Relaxed structures: ZnIn2S4

In ZnIn2S4, one Zn atom in 6 was replaced by Fe, Cu or Ga. All runs used one cell of 42 atoms, in which the atoms and the lattice relaxed.

Fe substituting for Zn in ZnIn2S4 (P63mc), 1 in 6, spin-polarized, relaxed in r2SCAN+D3(BJ):
{"group": "P31m", "cell": {"a": 6.711, "c": 24.479}, "sites": [["Fe", "1a", 0, 0, 0.406], ["In", "3c", 0, 0.3333, 0.0943], ["In", "3c", 0, 0.3333, 0.7575], ["In", "3c", 0, 0.6654, 0.2562], ["In", "3c", 0, 0.6668, 0.5952], ["S", "1a", 0, 0, 0.0516], ["S", "1a", 0, 0, 0.3087], ["S", "1a", 0, 0, 0.5519], ["S", "1a", 0, 0, 0.8082], ["S", "2b", "1/3", "2/3", 0.0517], ["S", "2b", "1/3", "2/3", 0.3082], ["S", "2b", "1/3", "2/3", 0.5518], ["S", "2b", "1/3", "2/3", 0.8083], ["S", "3c", 0, 0.3328, 0.1943], ["S", "3c", 0, 0.3333, 0.934], ["S", "3c", 0, 0.6665, 0.6946], ["S", "3c", 0, 0.6714, 0.4321], ["Zn", "1a", 0, 0, 0.9134], ["Zn", "2b", "1/3", "2/3", 0.4108], ["Zn", "2b", "1/3", "2/3", 0.9134]]}

Fe substituting for Zn in ZnIn2S4 (P63mc), 1 in 6, spin-polarized, relaxed in PBE+D3(BJ):
{"group": "P31m", "cell": {"a": 6.724, "c": 24.376}, "sites": [["Fe", "1a", 0, 0, 0.4066], ["In", "3c", 0, 0.3333, 0.0938], ["In", "3c", 0, 0.3333, 0.7572], ["In", "3c", 0, 0.666, 0.2568], ["In", "3c", 0, 0.667, 0.594], ["S", "1a", 0, 0, 0.0499], ["S", "1a", 0, 0, 0.3107], ["S", "1a", 0, 0, 0.5495], ["S", "1a", 0, 0, 0.8089], ["S", "2b", "1/3", "2/3", 0.0499], ["S", "2b", "1/3", "2/3", 0.3094], ["S", "2b", "1/3", "2/3", 0.5495], ["S", "2b", "1/3", "2/3", 0.8089], ["S", "3c", 0, 0.333, 0.1948], ["S", "3c", 0, 0.3333, 0.9354], ["S", "3c", 0, 0.6665, 0.6944], ["S", "3c", 0, 0.6744, 0.4334], ["Zn", "1a", 0, 0, 0.9135], ["Zn", "2b", "1/3", "2/3", 0.4115], ["Zn", "2b", "1/3", "2/3", 0.9135]]}

Cu substituting for Zn in ZnIn2S4 (P63mc), 1 in 6, relaxed in r2SCAN+D3(BJ):
{"group": "P31m", "cell": {"a": 6.683, "c": 24.516}, "sites": [["Cu", "1a", 0, 0, 0.4102], ["In", "3c", 0, 0.3333, 0.7567], ["In", "3c", 0, 0.3338, 0.0949], ["In", "3c", 0, 0.6674, 0.5946], ["In", "3c", 0, 0.6691, 0.257], ["S", "1a", 0, 0, 0.0517], ["S", "1a", 0, 0, 0.3091], ["S", "1a", 0, 0, 0.5507], ["S", "1a", 0, 0, 0.8078], ["S", "2b", "1/3", "2/3", 0.0513], ["S", "2b", "1/3", "2/3", 0.3081], ["S", "2b", "1/3", "2/3", 0.5511], ["S", "2b", "1/3", "2/3", 0.8078], ["S", "3c", 0, 0.3333, 0.9338], ["S", "3c", 0, 0.3347, 0.1943], ["S", "3c", 0, 0.6667, 0.6939], ["S", "3c", 0, 0.6727, 0.4333], ["Zn", "1a", 0, 0, 0.9129], ["Zn", "2b", "1/3", "2/3", 0.4115], ["Zn", "2b", "1/3", "2/3", 0.9129]]}

Cu substituting for Zn in ZnIn2S4 (P63mc), 1 in 6, relaxed in PBE+D3(BJ):
{"group": "P31m", "cell": {"a": 6.698, "c": 24.429}, "sites": [["Cu", "1a", 0, 0, 0.4099], ["In", "3c", 0, 0.3333, 0.7567], ["In", "3c", 0, 0.3339, 0.0942], ["In", "3c", 0, 0.6675, 0.5937], ["In", "3c", 0, 0.6694, 0.2572], ["S", "1a", 0, 0, 0.0499], ["S", "1a", 0, 0, 0.3104], ["S", "1a", 0, 0, 0.5487], ["S", "1a", 0, 0, 0.8087], ["S", "2b", "1/3", "2/3", 0.0495], ["S", "2b", "1/3", "2/3", 0.3091], ["S", "2b", "1/3", "2/3", 0.5491], ["S", "2b", "1/3", "2/3", 0.8086], ["S", "3c", 0, 0.3333, 0.9353], ["S", "3c", 0, 0.3348, 0.1945], ["S", "3c", 0, 0.6666, 0.694], ["S", "3c", 0, 0.6736, 0.4348], ["Zn", "1a", 0, 0, 0.913], ["Zn", "2b", "1/3", "2/3", 0.4118], ["Zn", "2b", "1/3", "2/3", 0.9129]]}

Ga substituting for Zn in ZnIn2S4 (P63mc), 1 in 6, relaxed in r2SCAN+D3(BJ):
{"group": "P31m", "cell": {"a": 6.71, "c": 24.678}, "sites": [["Ga", "1a", 0, 0, 0.4044], ["In", "3c", 0, 0.333, 0.0934], ["In", "3c", 0, 0.3334, 0.7591], ["In", "3c", 0, 0.6632, 0.2537], ["In", "3c", 0, 0.6662, 0.598], ["S", "1a", 0, 0, 0.0512], ["S", "1a", 0, 0, 0.3075], ["S", "1a", 0, 0, 0.5546], ["S", "1a", 0, 0, 0.8095], ["S", "2b", "1/3", "2/3", 0.0514], ["S", "2b", "1/3", "2/3", 0.307], ["S", "2b", "1/3", "2/3", 0.554], ["S", "2b", "1/3", "2/3", 0.8095], ["S", "3c", 0, 0.3306, 0.1936], ["S", "3c", 0, 0.3333, 0.9343], ["S", "3c", 0, 0.6664, 0.6965], ["S", "3c", 0, 0.6741, 0.4312], ["Zn", "1a", 0, 0, 0.914], ["Zn", "2b", "1/3", "2/3", 0.405], ["Zn", "2b", "1/3", "2/3", 0.914]]}

Ga substituting for Zn in ZnIn2S4 (P63mc), 1 in 6, relaxed in PBE+D3(BJ):
{"group": "P31m", "cell": {"a": 6.727, "c": 24.594}, "sites": [["Ga", "1a", 0, 0, 0.4055], ["In", "3c", 0, 0.333, 0.0924], ["In", "3c", 0, 0.3334, 0.7592], ["In", "3c", 0, 0.6631, 0.2536], ["In", "3c", 0, 0.6662, 0.5972], ["S", "1a", 0, 0, 0.0491], ["S", "1a", 0, 0, 0.3079], ["S", "1a", 0, 0, 0.553], ["S", "1a", 0, 0, 0.8104], ["S", "2b", "1/3", "2/3", 0.0494], ["S", "2b", "1/3", "2/3", 0.3075], ["S", "2b", "1/3", "2/3", 0.5523], ["S", "2b", "1/3", "2/3", 0.8104], ["S", "3c", 0, 0.3306, 0.1934], ["S", "3c", 0, 0.3333, 0.9358], ["S", "3c", 0, 0.6664, 0.6967], ["S", "3c", 0, 0.6732, 0.4331], ["Zn", "1a", 0, 0, 0.914], ["Zn", "2b", "1/3", "2/3", 0.4059], ["Zn", "2b", "1/3", "2/3", 0.914]]}
